Monoclinic Cd5Pb3Sn2Se4Te6 from first principles

This crystal was derived from Pb4SnSe2Te3 (Imm2; itself made from PbTe by substitution) by replacing 62.5% of the Pb by Cd in an ordered pattern.

How was it computed?
VASP relaxed the cell in r2SCAN, with PBE PAW potentials (Se, Cd, Sn_d, Te, Pb_d), a 450 eV cutoff, Gaussian smearing of 0.1 eV. A copy was also relaxed with PBEsol (VASP) and the machine-learned potential PET-OMAD-S.

Computing times, on virtual CPUs of a shared Intel Xeon server
Method | k-points | One run
r2SCAN (VASP) | 4×4×4 | not given
r2SCAN (GPAW) | 4×4×4 | 17 min on 8 CPUs
PBEsol (VASP) | 4×4×4 | not given
HSE06 (VASP) | 4×4×4 | not given
PET-OMAD-S | n/a | under 1 s on 1 CPU
One run is the wall time to compute the 20-atom cell from scratch, at fixed geometry with those k-points, plus any analysis of its bands, orbitals and charges, which differs between methods. HSE06 (VASP) takes its exact exchange from every second k-point along each axis.

A machine-learned potential finds that this structure, once disturbed, distorts and gains at least 12 meV per atom. Spin-orbit coupling is left out of the properties listed below, though the crystal holds Pb and Te.

Where are the atoms?
Monoclinic, C2 (No. 5), with a = 7.566 Å, b = 21.586 Å, c = 7.589 Å, β = 109.2°
Se 4c (0.259, 0.4586, 0.264), 4c (0.222, 0.3496, 0.723)
Sn 2b (0, 0.8613, 1/2), 2a (0, 0.3586, 0)
Te 4c (0.265, 0.2594, 0.227), 4c (0.229, 0.1525, 0.729), 4c (0.271, 0.0428, 0.246)
Cd 2b (0, 0.0446, 1/2), 2a (0, 0.5385, 0), 2b (0, 0.4400, 1/2), 2a (0, 0.7378, 0), 2b (0, 0.2555, 1/2)
Pb 2a (0, 0.9390, 0), 2a (0, 0.1480, 0), 2b (0, 0.6510, 1/2)

What is known of its stability?
At 0 K, PET-OMAD-S finds it unstable, with imaginary vibration at the zone centre (down to 51i cm⁻¹).

What does the calculation predict?
Band gap (eV): r2SCAN gives 0.22, PBEsol gives 0.00
Formation energy (eV/atom): r2SCAN gives −0.453, PBEsol gives −0.344, PET-OMAD-S gives −0.348
Volume per atom (Å³): r2SCAN gives 29.27, PBEsol gives 27.85, PET-OMAD-S gives 27.75